Relaxed structures from a DFT study of Ba on Sn's site in SnO2 (P42/mnm)

They can include metastable forms and reference structures, such as a clean host or a free molecule. Learned potentials proposed many of the starting structures, and made any amorphous part.

A periodic cell (BaO48Sn23, charge +2, net moment 2 μB), relaxed in DD-RSH-CAM:
72
Lattice="9.5187 0 0 0 9.5187 0 0 0 9.6027" pbc="T T T"
O 3.194 3.191 0.015
O 1.458 6.225 0.002
O 1.826 0.224 1.018
O 3.908 0.994 1.613
O 0.922 3.744 1.571
O 5.619 3.828 1.562
O 3.821 5.551 1.614
O 8.597 5.62 1.575
Sn 2.498 7.018 1.567
Sn 7.144 7.123 1.557
O 5.695 8.621 1.608
Sn 7.06 2.433 1.657
O 1.229 8.829 1.698
Sn 2.512 2.484 1.776
O 8.471 1.067 1.919
O 1.45 6.227 3.129
O 3.35 8.019 3.144
O 1.466 1.514 3.236
O 7.978 3.391 3.231
Sn 4.842 4.77 3.224
Sn 9.501 4.752 3.191
O 6.245 6.24 3.166
O 8.128 8.04 3.153
Sn 4.785 9.514 3.219
Sn 9.418 0.114 3.286
O 6.13 1.539 3.26
O 3.362 3.347 3.309
O 3.862 5.725 4.744
Sn 2.396 7.125 4.746
O 0.972 8.611 4.674
O 3.792 0.878 4.808
Sn 2.362 2.368 4.82
Sn 7.118 2.422 4.819
O 0.903 3.826 4.792
O 5.705 3.914 4.832
O 8.619 5.695 4.778
Sn 7.177 7.147 4.771
O 5.728 8.614 4.794
O 8.594 0.952 4.878
O 3.345 3.373 6.296
O 1.475 6.188 6.346
Sn 0.102 9.381 6.289
O 6.099 1.546 6.383
O 7.976 3.396 6.41
Sn 9.513 4.765 6.377
Sn 4.741 4.882 6.357
O 6.222 6.251 6.397
O 3.334 8.014 6.351
O 8.115 7.985 6.369
Sn 4.747 9.49 6.384
O 1.466 1.485 6.452
O 8.163 0.924 7.401
Sn 2.548 2.515 7.848
O 1 8.6 7.839
O 3.787 0.92 8.035
Sn 6.957 2.549 7.966
O 0.927 3.737 8.023
O 5.511 3.869 7.992
O 3.746 5.641 7.99
O 8.613 5.629 7.993
Sn 7.144 7.116 7.997
Sn 2.356 7.156 7.96
O 5.677 8.614 7.974
Ba 9.187 0.524 9.394
O 6.258 1.456 9.578
O 8.085 3.214 9.561
Sn 0.006 4.754 9.59
Sn 4.716 4.803 9.587
O 6.167 6.173 9.582
O 3.38 7.969 9.591
O 7.987 7.96 9.58
Sn 4.796 9.491 9.6

A periodic cell (BaO48Sn23, charge +1, net moment 1 μB), relaxed in DD-RSH-CAM:
72
Lattice="9.5187 0 0 0 9.5187 0 0 0 9.6027" pbc="T T T"
O 3.177 3.166 0.029
Sn 0.033 4.742 0.003
Sn 4.657 4.792 0.005
O 1.457 6.255 0.01
Sn 4.805 9.508 0.018
O 1.775 0.545 0.868
O 4.081 1.032 1.649
O 0.933 3.725 1.584
O 5.604 3.832 1.567
O 3.798 5.63 1.615
O 8.599 5.601 1.581
Sn 7.122 7.07 1.569
Sn 2.461 7.153 1.566
O 5.709 8.578 1.61
O 1.218 8.979 1.614
Sn 7.055 2.44 1.665
Sn 2.467 2.305 1.754
O 8.438 1.076 1.94
O 1.442 6.27 3.115
O 8.132 8.015 3.146
Sn 9.458 0.086 3.235
O 7.982 3.409 3.237
Sn 0.016 4.74 3.184
Sn 4.781 4.756 3.21
O 6.23 6.208 3.187
O 3.36 8.053 3.171
Sn 4.827 9.514 3.228
O 1.453 1.493 3.319
O 6.154 1.546 3.288
O 3.323 3.312 3.26
Sn 2.397 7.134 4.748
O 0.96 8.584 4.677
O 3.822 0.884 4.826
O 8.599 0.93 4.849
Sn 2.385 2.374 4.825
Sn 7.138 2.426 4.817
O 0.924 3.839 4.802
O 5.674 3.898 4.821
O 3.832 5.704 4.75
O 8.635 5.687 4.776
Sn 7.188 7.129 4.767
O 5.747 8.604 4.805
O 3.337 3.362 6.324
O 1.484 6.187 6.349
Sn 0.086 9.386 6.271
O 6.12 1.551 6.385
O 7.982 3.402 6.409
Sn 0.009 4.767 6.382
Sn 4.734 4.862 6.36
O 6.215 6.226 6.388
O 3.352 8.012 6.352
O 8.107 7.966 6.375
Sn 4.77 9.49 6.396
O 1.471 1.482 6.455
O 8.164 0.938 7.384
O 0.99 8.588 7.797
Sn 2.536 2.479 7.873
O 3.825 0.925 8.024
Sn 6.966 2.562 7.976
O 0.937 3.742 8.023
O 5.498 3.865 8.006
O 3.736 5.645 7.99
O 8.618 5.609 7.999
Sn 7.125 7.074 7.994
Sn 2.354 7.172 7.96
O 5.691 8.607 7.99
Ba 9.138 0.436 9.411
O 6.286 1.452 9.571
O 8.084 3.228 9.566
O 6.141 6.136 9.579
O 7.974 7.866 9.585
O 3.368 8.024 9.576

A periodic cell (BaO48Sn23), relaxed in DD-RSH-CAM:
72
Lattice="9.5187 0 0 0 9.5187 0 0 0 9.6027" pbc="T T T"
O 6.305 1.426 0.004
O 1.683 1.552 0.011
O 3.361 3.377 0.001
O 3.928 0.945 1.604
Sn 2.455 2.404 1.607
Sn 7.026 2.503 1.629
O 0.936 3.826 1.605
O 5.628 3.895 1.593
O 8.574 5.595 1.598
O 3.802 5.72 1.643
Sn 7.117 7.064 1.586
Sn 2.345 7.176 1.601
O 5.699 8.584 1.6
O 0.917 8.598 1.663
O 8.612 1.075 1.901
O 1.521 1.434 3.208
O 6.219 1.473 3.199
O 3.316 3.308 3.219
O 8.035 3.32 3.208
Sn 0.024 4.746 3.199
Sn 4.747 4.775 3.212
O 1.464 6.207 3.207
O 6.216 6.206 3.207
O 8.075 8.028 3.181
O 3.314 8.056 3.208
Sn 4.777 9.498 3.2
Sn 0.094 9.433 3.252
O 3.869 0.911 4.801
O 8.643 0.876 4.796
Sn 2.389 2.352 4.808
Sn 7.163 2.356 4.797
O 0.924 3.81 4.798
O 5.685 3.833 4.798
O 3.846 5.673 4.797
O 8.608 5.651 4.793
Sn 2.42 7.099 4.797
Sn 7.168 7.13 4.787
O 0.985 8.533 4.798
O 5.709 8.595 4.796
Sn 0.084 9.426 6.343
O 1.492 1.444 6.413
O 6.2 1.482 6.385
O 3.312 3.303 6.388
O 8.046 3.3 6.394
Sn 0.021 4.742 6.394
Sn 4.743 4.772 6.383
O 1.464 6.204 6.387
O 6.211 6.202 6.375
O 8.084 7.998 6.386
O 3.312 8.054 6.387
Sn 4.773 9.495 6.395
O 8.441 0.911 7.691
O 0.92 8.602 7.931
O 3.925 0.946 7.995
Sn 2.454 2.401 8.008
Sn 7.016 2.493 7.965
O 0.935 3.82 7.995
O 5.623 3.89 8.001
O 8.574 5.591 7.989
O 3.8 5.717 7.952
Sn 7.115 7.064 7.987
Sn 2.343 7.174 7.993
O 5.692 8.582 7.989
Ba 9.107 0.412 9.593
O 8.092 3.215 9.591
Sn 0.031 4.75 9.597
Sn 4.661 4.858 9.599
O 1.465 6.216 9.599
O 6.142 6.157 9.592
O 7.966 7.837 9.583
O 3.303 8.054 9.598
Sn 4.769 9.488 9.599

A periodic cell (BaO48Sn23, charge -1, net moment 1 μB), relaxed in DD-RSH-CAM:
72
Lattice="9.5187 0 0 0 9.5187 0 0 0 9.6027" pbc="T T T"
O 6.284 1.446 0.006
O 1.732 1.557 0
O 8.077 3.248 0.007
O 1.464 6.224 0.006
O 7.965 7.795 0
O 3.301 8.064 0.006
Ba 9.24 0.288 0.068
O 3.916 0.957 1.608
Sn 2.453 2.423 1.602
Sn 6.982 2.545 1.604
O 0.928 3.834 1.604
O 5.594 3.93 1.594
O 8.572 5.613 1.607
O 3.804 5.724 1.637
Sn 7.102 7.071 1.604
Sn 2.368 7.159 1.629
O 5.691 8.597 1.603
O 0.989 8.536 1.817
O 8.43 1.107 2.109
O 1.504 1.453 3.195
O 6.154 1.535 3.195
O 3.301 3.328 3.216
O 7.991 3.374 3.196
Sn 0.011 4.755 3.203
Sn 4.723 4.804 3.223
O 1.492 6.174 3.238
O 6.2 6.223 3.218
O 3.351 8.037 3.238
O 8.072 8.026 3.195
Sn 4.772 9.516 3.202
Sn 0.115 9.413 3.313
O 3.833 0.907 4.787
O 8.622 0.906 4.765
Sn 2.381 2.364 4.799
Sn 7.142 2.384 4.779
O 0.9 3.806 4.795
O 5.658 3.864 4.777
O 3.84 5.688 4.815
O 8.623 5.698 4.787
Sn 2.408 7.118 4.821
Sn 7.163 7.147 4.799
O 5.719 8.625 4.795
O 0.968 8.556 4.877
O 6.112 1.552 6.333
O 7.97 3.421 6.331
Sn 0.009 0.001 6.397
Sn 4.768 0.005 6.389
O 1.508 1.472 6.399
O 3.311 3.323 6.38
Sn 0.002 4.758 6.389
Sn 4.761 4.766 6.387
O 1.485 6.172 6.388
O 6.205 6.213 6.379
O 3.353 8.044 6.388
O 8.052 8.023 6.401
O 8.44 1.101 7.587
O 0.949 8.575 7.849
Sn 7.069 2.459 7.93
O 3.804 5.724 7.948
O 3.913 0.955 7.992
Sn 2.444 2.419 7.992
O 0.919 3.832 7.993
O 5.644 3.88 8.007
O 8.574 5.616 7.992
Sn 7.106 7.08 7.99
Sn 2.339 7.188 7.986
O 5.693 8.606 7.994
O 3.344 3.411 9.597
Sn 0.015 4.763 9.599
Sn 4.664 4.862 9.581
O 6.118 6.18 9.597
Sn 4.763 9.513 9.598

A periodic cell (BaO48Sn23, charge -2), relaxed in DD-RSH-CAM:
72
Lattice="9.5187 0 0 0 9.5187 0 0 0 9.6027" pbc="T T T"
Sn 4.767 0.002 0
Ba 9.325 0.196 0.001
O 6.267 1.446 0
O 1.746 1.578 0
O 8.078 3.264 0
O 3.356 3.404 0
Sn 0.005 4.76 0
Sn 4.717 4.808 0
O 1.46 6.225 0
O 6.123 6.166 0
O 7.946 7.78 0
O 3.3 8.067 0
O 3.9 0.948 1.612
Sn 2.447 2.428 1.613
O 0.932 3.846 1.607
O 5.654 3.87 1.61
O 8.58 5.628 1.613
O 3.825 5.703 1.633
Sn 7.097 7.078 1.612
Sn 2.373 7.153 1.629
O 5.678 8.593 1.607
Sn 7.086 2.441 1.653
O 1.003 8.523 1.862
O 8.445 1.093 2.034
Sn 4.769 0.003 3.21
O 1.506 1.482 3.199
O 3.313 3.324 3.222
Sn 0.005 4.758 3.211
Sn 4.751 4.775 3.219
O 1.507 6.15 3.233
O 6.205 6.212 3.222
O 3.375 8.021 3.233
O 8.042 8.023 3.198
Sn 0.013 9.514 3.24
O 6.101 1.551 3.252
O 7.972 3.429 3.254
O 3.812 0.894 4.801
O 8.602 0.925 4.802
Sn 2.378 2.365 4.801
Sn 7.139 2.387 4.801
O 0.901 3.808 4.802
O 5.655 3.866 4.802
O 3.839 5.689 4.801
O 8.635 5.718 4.802
Sn 2.385 7.141 4.802
Sn 7.162 7.151 4.801
O 0.935 8.589 4.802
O 5.717 8.623 4.802
O 7.972 3.429 6.349
Sn 4.769 0.003 6.393
O 1.506 1.482 6.404
O 6.102 1.55 6.351
O 3.313 3.324 6.382
Sn 0.005 4.758 6.393
Sn 4.751 4.776 6.385
O 1.507 6.15 6.371
O 6.205 6.212 6.381
O 3.375 8.021 6.371
O 8.041 8.023 6.406
Sn 0.013 9.514 6.364
O 8.446 1.093 7.569
O 1.002 8.523 7.742
O 3.9 0.947 7.99
Sn 2.447 2.428 7.99
Sn 7.086 2.441 7.95
O 0.931 3.846 7.997
O 5.654 3.87 7.994
O 8.58 5.627 7.99
O 3.825 5.703 7.97
Sn 7.097 7.078 7.991
Sn 2.373 7.153 7.975
O 5.678 8.592 7.996

A periodic cell (BaO48Sn23, charge -1, net moment 1 μB), relaxed in DD-RSH-CAM:
72
Lattice="9.5187 0 0 0 9.5187 0 0 0 9.6027" pbc="T T T"
O 6.216 1.457 0.003
O 1.55 1.703 0
O 8.046 3.304 0.002
O 1.419 6.299 0.006
Ba 0.227 9.219 0.062
O 3.832 0.94 1.598
Sn 2.403 2.446 1.603
Sn 7.147 2.37 1.625
O 5.706 3.805 1.631
O 0.936 3.913 1.601
O 3.914 5.61 1.594
O 8.582 5.699 1.595
Sn 2.517 6.99 1.595
Sn 7.042 7.093 1.593
O 5.59 8.569 1.615
O 8.534 0.996 1.824
O 1.294 8.611 2.088
Sn 4.741 0.027 3.199
O 1.437 1.529 3.211
O 6.163 1.5 3.233
O 3.312 3.307 3.211
O 8.017 3.362 3.234
Sn 4.787 4.723 3.217
Sn 9.501 4.773 3.198
O 1.508 6.163 3.186
O 6.211 6.205 3.217
O 3.333 8.015 3.201
O 8.048 8.06 3.166
Sn 9.425 0.111 3.307
O 3.795 0.909 4.793
Sn 2.354 2.397 4.803
Sn 7.11 2.409 4.817
O 0.892 3.844 4.789
O 5.67 3.841 4.81
O 3.842 5.663 4.767
O 8.614 5.726 4.791
Sn 2.356 7.14 4.782
Sn 7.147 7.173 4.789
O 0.888 8.624 4.775
O 5.692 8.628 4.774
O 8.547 0.965 4.866
O 1.531 6.117 6.338
O 3.409 7.974 6.318
Sn 4.745 0.007 6.382
Sn 9.508 0.014 6.397
O 1.458 1.514 6.397
O 6.16 1.488 6.382
O 3.305 3.319 6.383
O 8.024 3.36 6.385
Sn 4.747 4.766 6.38
Sn 9.507 4.772 6.39
O 6.197 6.208 6.364
O 8.011 8.053 6.4
O 1.097 8.463 7.595
O 8.56 0.96 7.842
O 5.701 3.804 7.945
Sn 2.447 7.088 7.924
O 3.825 0.924 7.989
Sn 7.167 2.345 7.982
Sn 2.4 2.437 7.992
O 0.936 3.91 7.994
O 3.861 5.651 7.999
O 8.589 5.698 7.991
Sn 7.054 7.099 7.98
O 5.598 8.572 7.979
Sn 4.752 0.011 9.593
O 3.377 3.35 9.596
Sn 4.834 4.664 9.577
Sn 9.494 4.765 9.594
O 6.162 6.105 9.588
O 7.74 7.975 9.595
O 3.259 8.062 9.598

A periodic cell (BaO48Sn23, charge -1, net moment 1 μB), relaxed in HSE06:
72
Lattice="9.5187 0 0 0 9.5187 0 0 0 9.6027" pbc="T T T"
O 8.07 3.25 0.007
O 3.343 3.37 0.007
Sn 0.011 4.748 0.01
Sn 4.654 4.841 0.024
O 6.106 6.171 0.016
O 8.025 7.729 0.012
Sn 4.768 9.49 0.009
O 3.912 0.935 1.607
Sn 2.432 2.385 1.606
O 0.923 3.809 1.613
O 5.647 3.867 1.594
O 8.568 5.587 1.625
Sn 7.112 7.055 1.62
Sn 2.334 7.173 1.614
O 5.714 8.589 1.611
Sn 7.08 2.455 1.676
O 3.796 5.708 1.66
O 0.945 8.575 1.717
O 8.462 1.101 2.016
O 1.517 1.443 3.207
O 3.319 3.304 3.215
Sn 0.008 4.739 3.221
Sn 4.764 4.75 3.221
O 1.476 6.167 3.218
O 6.208 6.199 3.239
O 3.351 8.033 3.213
O 8.068 8.007 3.203
Sn 0.022 9.497 3.203
Sn 4.775 9.502 3.21
O 6.104 1.538 3.256
O 7.965 3.418 3.282
O 0.961 8.546 4.749
O 3.846 0.887 4.813
O 8.614 0.889 4.818
Sn 7.138 2.347 4.814
Sn 2.406 2.352 4.799
O 0.912 3.784 4.809
O 5.666 3.838 4.835
O 3.836 5.673 4.793
O 8.632 5.691 4.833
Sn 2.405 7.114 4.789
Sn 7.179 7.144 4.816
O 5.735 8.612 4.809
Sn 0.099 9.444 6.312
O 1.541 1.425 6.39
O 6.158 1.504 6.412
O 3.309 3.313 6.394
O 8.016 3.339 6.393
Sn 0.038 4.738 6.405
Sn 4.725 4.787 6.388
O 1.496 6.166 6.375
O 6.207 6.212 6.389
O 3.361 8.022 6.374
O 8.06 8.057 6.443
Sn 4.778 9.495 6.406
O 8.63 1.336 7.508
O 0.976 8.553 7.819
O 3.922 0.938 8.003
Sn 2.444 2.388 8.003
Sn 6.991 2.507 8.004
O 0.944 3.821 8.007
O 5.614 3.914 8.016
O 8.566 5.58 7.986
O 3.799 5.713 7.971
Sn 7.107 7.044 8.017
Sn 2.357 7.16 7.984
O 5.718 8.586 8.011
Ba 9.15 0.275 9.535
O 6.303 1.41 9.602
O 1.698 1.508 9.601
O 1.46 6.205 9.599
O 3.313 8.042 9.601

A periodic cell (BaO48Sn23), relaxed in DD-RSH-CAM:
72
Lattice="9.5187 0 0 0 9.5187 0 0 0 9.6027" pbc="T T T"
Sn 4.752 0.028 0.003
O 6.219 1.467 0.004
O 1.555 1.729 0.007
O 8.051 3.299 0.004
O 3.396 3.356 0.01
Sn 4.876 4.642 0.004
Sn 9.49 4.766 0.006
O 6.163 6.123 -0.001
O 1.44 6.291 0.012
O 7.79 7.963 0.002
Ba 0.256 9.264 0.004
O 3.826 0.942 1.608
Sn 7.162 2.361 1.627
Sn 2.409 2.462 1.615
O 0.945 3.926 1.614
O 3.918 5.613 1.596
O 8.592 5.704 1.61
Sn 2.515 6.978 1.625
Sn 7.053 7.105 1.603
O 5.586 8.571 1.615
O 5.719 3.804 1.658
O 8.553 0.963 1.771
O 1.254 8.573 2.072
Sn 4.74 0.029 3.207
O 1.435 1.521 3.215
O 6.17 1.492 3.228
O 3.308 3.314 3.232
O 8.032 3.351 3.23
Sn 4.771 4.744 3.226
Sn 9.505 4.775 3.214
O 1.514 6.164 3.222
O 6.204 6.212 3.223
O 3.309 8.034 3.212
O 8.041 8.069 3.184
Sn 9.427 0.104 3.282
O 3.79 0.908 4.806
O 8.521 0.998 4.805
Sn 2.346 2.386 4.816
Sn 7.089 2.429 4.806
O 0.901 3.854 4.821
O 5.666 3.852 4.806
O 3.838 5.681 4.805
O 8.61 5.729 4.805
Sn 2.36 7.158 4.805
Sn 7.133 7.172 4.795
O 0.873 8.646 4.806
O 5.663 8.617 4.791
Sn 9.415 0.092 6.329
Sn 4.743 0.013 6.397
O 1.449 1.477 6.429
O 6.168 1.485 6.381
O 3.306 3.314 6.389
O 8.026 3.348 6.383
Sn 4.774 4.748 6.385
Sn 9.49 4.778 6.404
O 1.485 6.208 6.399
O 6.204 6.21 6.38
O 3.355 8.003 6.389
O 7.997 8.085 6.397
O 0.944 8.264 7.54
O 8.556 0.966 7.84
O 3.815 0.927 8.001
Sn 7.158 2.357 7.984
Sn 2.414 2.466 8.009
O 5.714 3.8 7.953
O 0.947 3.932 7.997
O 3.906 5.601 8.016
O 8.577 5.692 8.003
Sn 2.54 7.003 7.986
Sn 7.057 7.109 7.996
O 5.593 8.573 7.998
O 3.227 8.079 9.599
